Relaxed structures: CsW2O6

Biaxial strain was applied to CsW2O6 in the (001) plane. Positive strain is tensile. Indices refer to the conventional cell of the ordered crystal (Fd-3m). The atoms and the rest of the lattice relaxed, so that the only stress is the imposed one.

CsW2O6 (Fd-3m), -1.5% biaxial strain in the (001) plane, relaxed in PBEsol (VASP):
{"group": "I4_1/amd", "origin": 2, "cell": {"a": 7.207, "c": 10.457}, "sites": [["Cs", "4b", 0, 0.25, 0.375], ["O", "8e", 0, 0.25, 0.0618], ["O", "16g", 0.1862, 0.0638, 0.875], ["W", "8c", 0, 0, 0]]}

CsW2O6 (Fd-3m), -3% biaxial strain in the (001) plane, relaxed in PBEsol (VASP):
{"group": "I4_1/amd", "origin": 2, "cell": {"a": 7.097, "c": 10.563}, "sites": [["Cs", "4b", 0, 0.25, 0.375], ["O", "8e", 0, 0.25, 0.0648], ["O", "16g", 0.1871, 0.0629, 0.875], ["W", "8c", 0, 0, 0]]}

CsW2O6 (Fd-3m), -4.5% biaxial strain in the (001) plane, relaxed in PBEsol (VASP):
{"group": "I4_1/amd", "origin": 2, "cell": {"a": 6.987, "c": 10.667}, "sites": [["Cs", "4b", 0, 0.25, 0.375], ["O", "8e", 0, 0.25, 0.0685], ["O", "16g", 0.1878, 0.0622, 0.875], ["W", "8c", 0, 0, 0]]}

CsW2O6 (Fd-3m), -4.5% biaxial strain in the (001) plane, other dimensions held, relaxed in PBEsol (VASP):
{"group": "I4_1/amd", "origin": 2, "cell": {"a": 6.987, "c": 10.347}, "sites": [["Cs", "4b", 0, 0.25, 0.375], ["O", "8e", 0, 0.25, 0.071], ["O", "16g", 0.1903, 0.0597, 0.875], ["W", "8c", 0, 0, 0]]}
